Relaxed structures: Cd3HgZn2Se6

One point defect at a time was put into Cd3HgZn2Se6: Zn vacancy (site 2 of 2); Cd vacancy (site 2 of 3). The perfect cell has 36 atoms. Its lattice was held, and the atoms relaxed.

Cd3HgZn2Se6 (Cm), relaxed in r2SCAN:
{"group": "Cm", "cell": {"a": 15.601, "b": 4.214, "c": 10.161, "beta": 105.46}, "sites": [["Cd", "2a", 0.2221, 0, 0.4545], ["Cd", "2a", 0.2804, 0, 0.0467], ["Cd", "2a", 0.4448, 0.5, 0.4002], ["Hg", "2a", 0.0533, 0.5, 0.1035], ["Se", "2a", 0.0191, 0, 0.6674], ["Se", "2a", 0.0686, 0, 0.2669], ["Se", "2a", 0.1785, 0.5, 0.9706], ["Se", "2a", 0.2376, 0.5, 0.6171], ["Se", "2a", 0.3439, 0, 0.3166], ["Se", "2a", 0.4016, 0, 0.9067], ["Zn", "2a", 0.1106, 0.5, 0.7247], ["Zn", "2a", 0.3912, 0.5, 0.7734]]}

Cd3HgZn2Se6 (Cm), relaxed in PBEsol:
{"group": "Cm", "cell": {"a": 15.491, "b": 4.185, "c": 10.071, "beta": 105.49}, "sites": [["Cd", "2a", 0.2222, 0, 0.4541], ["Cd", "2a", 0.2802, 0, 0.0465], ["Cd", "2a", 0.4447, 0.5, 0.4002], ["Hg", "2a", 0.0532, 0.5, 0.1041], ["Se", "2a", 0.0193, 0, 0.6674], ["Se", "2a", 0.0686, 0, 0.2669], ["Se", "2a", 0.1785, 0.5, 0.9713], ["Se", "2a", 0.2376, 0.5, 0.6167], ["Se", "2a", 0.344, 0, 0.3165], ["Se", "2a", 0.4017, 0, 0.907], ["Zn", "2a", 0.1106, 0.5, 0.7243], ["Zn", "2a", 0.3912, 0.5, 0.7733]]}

Cd3HgZn2Se6 (Cm), relaxed in r2SCAN+rVV10:
{"group": "Cm", "cell": {"a": 15.518, "b": 4.189, "c": 10.117, "beta": 105.51}, "sites": [["Cd", "2a", 0.2217, 0, 0.4543], ["Cd", "2a", 0.2809, 0, 0.0469], ["Cd", "2a", 0.4447, 0.5, 0.4007], ["Hg", "2a", 0.0538, 0.5, 0.1034], ["Se", "2a", 0.0192, 0, 0.6677], ["Se", "2a", 0.0681, 0, 0.2667], ["Se", "2a", 0.1787, 0.5, 0.9704], ["Se", "2a", 0.2375, 0.5, 0.6173], ["Se", "2a", 0.3435, 0, 0.3165], ["Se", "2a", 0.4018, 0, 0.9065], ["Zn", "2a", 0.1106, 0.5, 0.7243], ["Zn", "2a", 0.3912, 0.5, 0.7734]]}

A neutral Zn vacancy (site 2 of 2) in Cd3HgZn2Se6 (Cm), 36-atom cell, relaxed in r2SCAN:
35
Lattice="-7.8006 6.3209 0.0211 7.8006 6.3209 -0.0211 2.6816 0 -9.801" pbc="T T T"
Cd 6.976 4.217 -9.368
Cd 6.976 8.425 -9.368
Cd -0.913 6.321 -9.331
Hg 3.122 2.128 -8.888
Hg 3.122 10.513 -8.888
Hg 3.24 6.321 -8.751
Se 3.051 4.187 -7.179
Se -4.73 6.321 -7.232
Se 3.051 8.455 -7.179
Se -0.592 2.071 -6.686
Se -0.575 6.321 -6.691
Se -0.592 10.571 -6.686
Cd 0.741 4.188 -5.854
Cd 0.741 8.453 -5.854
Cd 8.635 6.321 -5.825
Cd -2.863 6.321 -5.352
Cd 4.948 4.267 -5.305
Cd 4.948 8.374 -5.305
Se -3.029 4.215 -3.753
Se -3.029 8.426 -3.753
Se 4.665 6.321 -3.717
Se 1.184 4.186 -3.242
Se -6.574 6.321 -3.208
Se 1.184 8.456 -3.242
Zn 2.496 2.034 -2.731
Zn 2.434 6.321 -2.749
Zn 2.496 10.608 -2.731
Zn -1.084 4.193 -2.157
Zn -1.084 8.448 -2.157
Se -1.318 2.072 -0.984
Se -1.318 10.57 -0.984
Se -1.292 6.321 -0.871
Se -4.958 4.196 -0.267
Se 2.843 6.321 -0.296
Se -4.958 8.446 -0.267

A neutral Zn vacancy (site 2 of 2) in Cd3HgZn2Se6 (Cm), 36-atom cell, relaxed in PBEsol:
35
Lattice="-7.7455 6.2774 0.0209 7.7455 6.2774 -0.0209 2.6627 0 -9.7131" pbc="T T T"
Cd 6.94 4.187 -9.29
Cd -0.914 6.277 -9.252
Cd 6.94 8.368 -9.29
Hg 3.092 2.12 -8.806
Hg 3.092 10.435 -8.806
Hg 3.215 6.277 -8.671
Se -4.702 6.277 -7.17
Se 3.029 4.16 -7.112
Se 3.029 8.395 -7.112
Se -0.59 2.051 -6.627
Se -0.567 6.277 -6.634
Se -0.59 10.504 -6.627
Cd 0.732 4.155 -5.804
Cd 8.578 6.277 -5.764
Cd 0.732 8.4 -5.804
Cd 4.909 4.249 -5.252
Cd -2.84 6.277 -5.313
Cd 4.909 8.306 -5.252
Se -3.009 4.187 -3.724
Se -3.009 8.368 -3.724
Se 4.673 6.277 -3.648
Se 1.179 4.158 -3.212
Se -6.563 6.277 -3.157
Se 1.179 8.397 -3.212
Zn 2.475 2.018 -2.713
Zn 2.429 6.277 -2.73
Zn 2.475 10.537 -2.713
Zn -1.078 4.156 -2.133
Zn -1.078 8.399 -2.133
Se -1.303 2.018 -1.001
Se -1.303 10.537 -1.001
Se -1.286 6.277 -0.859
Se -4.927 4.161 -0.259
Se 2.826 6.277 -0.286
Se -4.927 8.394 -0.259

A neutral Zn vacancy (site 2 of 2) in Cd3HgZn2Se6 (Cm), 36-atom cell, relaxed in r2SCAN+rVV10:
35
Lattice="-7.7588 6.2828 0.0254 7.7588 6.2828 -0.0254 2.6727 0 -9.7575" pbc="T T T"
Cd 6.963 4.196 -9.337
Cd -0.908 6.283 -9.29
Cd 6.963 8.37 -9.337
Hg 3.097 2.124 -8.86
Hg 3.097 10.442 -8.86
Hg 3.225 6.283 -8.702
Se -4.707 6.283 -7.205
Se 3.039 4.156 -7.142
Se 3.039 8.41 -7.142
Se -0.587 2.053 -6.662
Se -0.566 6.283 -6.664
Se -0.587 10.512 -6.662
Cd 0.738 4.158 -5.822
Cd 8.6 6.283 -5.789
Cd 0.738 8.407 -5.822
Cd 4.929 4.247 -5.276
Cd -2.845 6.283 -5.336
Cd 4.929 8.319 -5.276
Se -3.017 4.194 -3.731
Se 4.674 6.283 -3.673
Se -3.017 8.372 -3.731
Se 1.182 4.162 -3.222
Se -6.574 6.283 -3.167
Se 1.182 8.403 -3.222
Zn 2.476 2.019 -2.721
Zn 2.435 6.283 -2.735
Zn 2.476 10.547 -2.721
Zn -1.078 4.16 -2.144
Zn -1.078 8.405 -2.144
Se -1.304 2.016 -1.014
Se -1.304 10.549 -1.014
Se -1.285 6.283 -0.864
Se -4.933 4.162 -0.261
Se 2.824 6.283 -0.291
Se -4.933 8.404 -0.261

A neutral Cd vacancy (site 2 of 3) in Cd3HgZn2Se6 (Cm), 36-atom cell, spin-polarized, relaxed in r2SCAN:
35
Lattice="-7.8006 6.3209 0.0211 7.8006 6.3209 -0.0211 2.6816 0 -9.801" pbc="T T T"
Cd 6.955 4.224 -9.255
Cd -0.878 6.321 -9.343
Cd 6.955 8.418 -9.255
Hg 3.265 6.321 -8.797
Hg 3.27 1.925 -8.71
Hg 3.27 10.717 -8.71
Se 3.06 4.196 -7.211
Se 3.06 8.446 -7.211
Se -5.102 6.321 -7.032
Se -0.633 6.321 -6.689
Se -0.484 1.924 -6.642
Se -0.484 10.718 -6.642
Cd 0.719 4.141 -5.936
Cd 0.719 8.501 -5.936
Cd 5.017 4.232 -5.402
Cd -3.002 6.321 -5.417
Cd 5.017 8.409 -5.402
Se -3.074 4.207 -3.77
Se 4.736 6.321 -3.767
Se -3.074 8.435 -3.77
Se 1.183 4.212 -3.293
Se -6.62 6.321 -3.273
Se 1.183 8.429 -3.293
Zn 2.43 2.071 -2.734
Zn 2.462 6.321 -2.731
Zn 2.43 10.571 -2.734
Zn -1.091 4.204 -2.232
Zn 6.748 6.321 -2.245
Zn -1.091 8.437 -2.232
Se -1.277 2.11 -0.884
Se -1.282 6.321 -0.913
Se -1.277 10.532 -0.884
Se -4.948 4.193 -0.267
Se 2.884 6.321 -0.312
Se -4.948 8.449 -0.267

A neutral Cd vacancy (site 2 of 3) in Cd3HgZn2Se6 (Cm), 36-atom cell, spin-polarized, relaxed in PBEsol (doubtful):
35
Lattice="-7.7455 6.2774 0.0209 7.7455 6.2774 -0.0209 2.6627 0 -9.7131" pbc="T T T"
Cd -0.887 6.277 -9.255
Cd 6.897 4.191 -9.156
Cd 6.897 8.364 -9.156
Hg 3.231 6.277 -8.715
Hg 3.229 1.916 -8.627
Hg 3.229 10.639 -8.627
Se 3.047 4.166 -7.136
Se 3.047 8.389 -7.136
Se -5.1 6.277 -6.955
Se -0.433 1.857 -6.571
Se -0.626 6.277 -6.623
Se -0.433 10.698 -6.571
Cd 0.705 4.1 -5.888
Cd 0.705 8.455 -5.888
Cd 5.015 4.2 -5.362
Cd -2.983 6.277 -5.38
Cd 5.015 8.355 -5.362
Se -3.055 4.177 -3.743
Se 4.713 6.277 -3.737
Se -3.055 8.378 -3.743
Se 1.175 4.18 -3.266
Se -6.58 6.277 -3.324
Se 1.175 8.375 -3.266
Zn 2.401 2.036 -2.709
Zn 2.449 6.277 -2.714
Zn 2.401 10.519 -2.709
Zn -1.085 4.177 -2.216
Zn 6.734 6.277 -2.233
Zn -1.085 8.377 -2.216
Se -1.277 2.093 -0.871
Se -1.282 6.277 -0.896
Se -1.277 10.461 -0.871
Se -4.926 4.163 -0.252
Se 2.86 6.277 -0.3
Se -4.926 8.392 -0.252

A neutral Cd vacancy (site 2 of 3) in Cd3HgZn2Se6 (Cm), 36-atom cell, spin-polarized, relaxed in r2SCAN+rVV10:
35
Lattice="-7.7588 6.2828 0.0254 7.7588 6.2828 -0.0254 2.6727 0 -9.7575" pbc="T T T"
Cd -0.867 6.283 -9.302
Cd 6.932 4.197 -9.198
Cd 6.932 8.369 -9.198
Hg 3.263 6.283 -8.76
Hg 3.267 1.896 -8.666
Hg 3.267 10.669 -8.666
Se 3.048 4.167 -7.181
Se 3.048 8.399 -7.181
Se -5.114 6.283 -6.978
Se -0.638 6.283 -6.659
Se -0.454 1.874 -6.594
Se -0.454 10.692 -6.594
Cd 0.713 4.112 -5.913
Cd 0.713 8.454 -5.913
Cd 5.001 4.21 -5.384
Cd -2.997 6.283 -5.392
Cd 5.001 8.356 -5.384
Se -3.058 4.179 -3.75
Se 4.709 6.283 -3.75
Se -3.058 8.387 -3.75
Se 1.176 4.188 -3.281
Se -6.594 6.283 -3.298
Se 1.176 8.378 -3.281
Zn 2.409 2.053 -2.733
Zn 2.448 6.283 -2.723
Zn 2.409 10.513 -2.733
Zn -1.083 4.178 -2.22
Zn 6.717 6.283 -2.244
Zn -1.083 8.388 -2.22
Se -1.266 2.095 -0.876
Se -1.273 6.283 -0.907
Se -1.266 10.47 -0.876
Se -4.923 4.162 -0.267
Se 2.876 6.283 -0.312
Se -4.923 8.403 -0.267
